Relaxed structures: Ti3Nb3Ir2

One point defect at a time was put into Ti3Nb3Ir2: Ir-on-Ti antisite; Nb vacancy; Nb-on-Ir antisite. The perfect cell has 32 atoms. Its lattice was held, and the atoms relaxed.

Ti3Nb3Ir2 (R32), relaxed in PBEsol:
{"group": "R32", "cell": {"a": 7.109, "c": 8.715}, "sites": [["Ir", "6c", 0, 0, 0.2515], ["Nb", "9e", 0, 0.7462, 0.5], ["Ti", "9d", 0, 0.2466, 0]]}

A neutral Ir-on-Ti antisite in Ti3Nb3Ir2 (R32), 32-atom cell, relaxed in r2SCAN:
32
Lattice="0 8.2692 2.9272 7.1613 4.1346 -2.9272 -7.1613 4.1346 -2.9272" pbc="T T T"
Nb 1.764 6.202 -4.391
Nb -2.661 7.785 -4.382
Nb 0.905 10.832 -4.387
Ir 0.007 8.246 -3.634
Ti 1.762 4.13 -2.921
Ti -0.888 5.663 -2.93
Ti 6.273 5.667 -2.918
Ti -4.45 8.822 -2.921
Ti 2.698 8.814 -2.924
Ir -1.826 10.336 -2.927
Ir -3.573 6.212 -2.205
Ir 3.578 6.222 -2.228
Ir 0.007 12.427 -2.221
Nb 1.763 2.067 -1.464
Nb -2.674 3.646 -1.466
Nb 0.907 6.695 -1.464
Nb -1.815 8.288 -1.467
Nb 5.346 8.25 -1.46
Nb 0.905 9.841 -1.468
Nb -2.661 12.888 -1.473
Nb 4.487 12.892 -1.461
Ir -0.01 4.139 -0.711
Ir -3.584 10.317 -0.699
Ir 3.588 10.326 -0.722
Ti -1.82 6.202 0
Ti -4.463 7.725 -0.003
Ti 2.712 7.716 -0.007
Ti -0.888 10.872 -0.009
Ti 6.274 10.875 0.003
Ti -5.4 12.409 -0.006
Ir -0.01 8.265 0.711
Nb 0.907 5.708 1.464

A neutral Ir-on-Ti antisite in Ti3Nb3Ir2 (R32), 32-atom cell, relaxed in PBEsol:
32
Lattice="0 8.2091 2.9049 7.1093 4.1046 -2.9049 -7.1093 4.1046 -2.9049" pbc="T T T"
Nb 1.753 6.157 -4.357
Nb 0.896 10.757 -4.354
Nb -2.641 7.726 -4.346
Ir 0.006 8.19 -3.61
Ti 1.75 4.099 -2.899
Ti -0.88 5.622 -2.909
Ti 6.226 5.629 -2.897
Ti 2.676 8.748 -2.906
Ti -4.417 8.754 -2.896
Ir -1.812 10.261 -2.905
Ti 2.676 11.775 -2.904
Ti -0.88 14.901 -2.901
Ir -3.548 6.164 -2.185
Ir 3.553 6.175 -2.207
Ir 0.006 12.333 -2.2
Nb 1.753 2.052 -1.452
Nb -2.657 3.618 -1.458
Nb 0.903 6.646 -1.453
Nb -1.8 8.221 -1.452
Nb 5.309 8.198 -1.453
Nb -6.207 9.772 -1.452
Nb 0.896 9.766 -1.456
Nb -2.641 12.796 -1.464
Nb 4.452 12.8 -1.447
Ir -0.008 4.11 -0.711
Ir -3.557 10.243 -0.698
Ir 3.561 10.254 -0.72
Ti -1.806 6.157 0
Ti 2.692 7.664 -0.009
Ti -0.884 10.79 -0.007
Ti -5.359 12.319 -0.006
Ir -0.008 8.203 0.711

A neutral Nb vacancy in Ti3Nb3Ir2 (R32), 32-atom cell, relaxed in r2SCAN:
{"group": "C2", "cell": {"a": 10.132, "b": 14.323, "c": 8.772, "beta": 125.21}, "sites": [["Ir", "4c", 0.0036, 0.249, 0.7547], ["Ir", "4c", 0.0037, 0.7522, 0.2522], ["Ir", "4c", 0.2478, 0.5011, 0.7492], ["Ir", "4c", 0.2498, 0.4981, 0.2558], ["Nb", "2b", 0, 0.8733, 0.5], ["Nb", "4c", 0.0594, 0.5653, 0.3723], ["Nb", "4c", 0.0665, 0.0601, 0.376], ["Nb", "4c", 0.1888, 0.3148, 0.1338], ["Nb", "4c", 0.1899, 0.8144, 0.1259], ["Nb", "4c", 0.2489, 0.6234, 0.0016], ["Ti", "2a", 0, 0.1229, 0], ["Ti", "2a", 0, 0.6248, 0], ["Ti", "4c", 0.0573, 0.9357, 0.8703], ["Ti", "4c", 0.0676, 0.4393, 0.885], ["Ti", "4c", 0.1863, 0.1851, 0.6239], ["Ti", "4c", 0.1874, 0.6918, 0.6185], ["Ti", "4c", 0.2138, 0.3727, 0.4942]]}

A neutral Nb vacancy in Ti3Nb3Ir2 (R32), 32-atom cell, relaxed in PBEsol:
{"group": "C2", "cell": {"a": 10.057, "b": 14.219, "c": 8.708, "beta": 125.23}, "sites": [["Ir", "4c", 0.0032, 0.249, 0.7545], ["Ir", "4c", 0.0037, 0.752, 0.2522], ["Ir", "4c", 0.2483, 0.5013, 0.7498], ["Ir", "4c", 0.2496, 0.4982, 0.2552], ["Nb", "2b", 0, 0.8735, 0.5], ["Nb", "4c", 0.0598, 0.5651, 0.3725], ["Nb", "4c", 0.066, 0.0602, 0.3758], ["Nb", "4c", 0.1888, 0.3146, 0.1333], ["Nb", "4c", 0.1895, 0.8142, 0.1257], ["Nb", "4c", 0.2488, 0.6234, 0.0015], ["Ti", "2a", 0, 0.1231, 0], ["Ti", "2a", 0, 0.6247, 0], ["Ti", "4c", 0.0579, 0.9359, 0.871], ["Ti", "4c", 0.067, 0.4391, 0.8838], ["Ti", "4c", 0.1863, 0.1855, 0.6239], ["Ti", "4c", 0.1874, 0.6914, 0.619], ["Ti", "4c", 0.2141, 0.3729, 0.4951]]}

A neutral Nb-on-Ir antisite in Ti3Nb3Ir2 (R32), 32-atom cell, relaxed in r2SCAN:
{"group": "R3", "cell": {"a": 14.323, "c": 8.782}, "sites": [["Ir", "3a", 0, 0, 0.7489], ["Ir", "9b", 0.1665, 0.3335, 0.0826], ["Ir", "9b", 0.1667, 0.8326, 0.5842], ["Nb", "3a", 0, 0, 0.2524], ["Nb", "9b", 0.0392, 0.2067, 0.8326], ["Nb", "9b", 0.0407, 0.7071, 0.8315], ["Nb", "9b", 0.1283, 0.0028, 0.5027], ["Nb", "9b", 0.163, 0.4574, 0.8353], ["Ti", "9b", 0.0009, 0.8743, 0.9942], ["Ti", "9b", 0.0435, 0.8305, 0.334], ["Ti", "9b", 0.0438, 0.3352, 0.3352], ["Ti", "9b", 0.1646, 0.7082, 0.3341]]}

A neutral Nb-on-Ir antisite in Ti3Nb3Ir2 (R32), 32-atom cell, relaxed in PBEsol:
{"group": "R3", "cell": {"a": 14.219, "c": 8.715}, "sites": [["Ir", "3a", 0, 0, 0.7493], ["Ir", "9b", 0.1666, 0.3334, 0.0827], ["Ir", "9b", 0.1667, 0.8328, 0.5838], ["Nb", "3a", 0, 0, 0.2524], ["Nb", "9b", 0, 0.6263, 0.4986], ["Nb", "9b", 0.0396, 0.207, 0.8326], ["Nb", "9b", 0.1281, 0.0024, 0.5027], ["Nb", "9b", 0.1635, 0.4575, 0.8347], ["Ti", "9b", 0.0006, 0.8744, 0.9949], ["Ti", "9b", 0.0434, 0.8308, 0.3339], ["Ti", "9b", 0.0434, 0.3348, 0.3346], ["Ti", "9b", 0.1652, 0.7087, 0.3342]]}
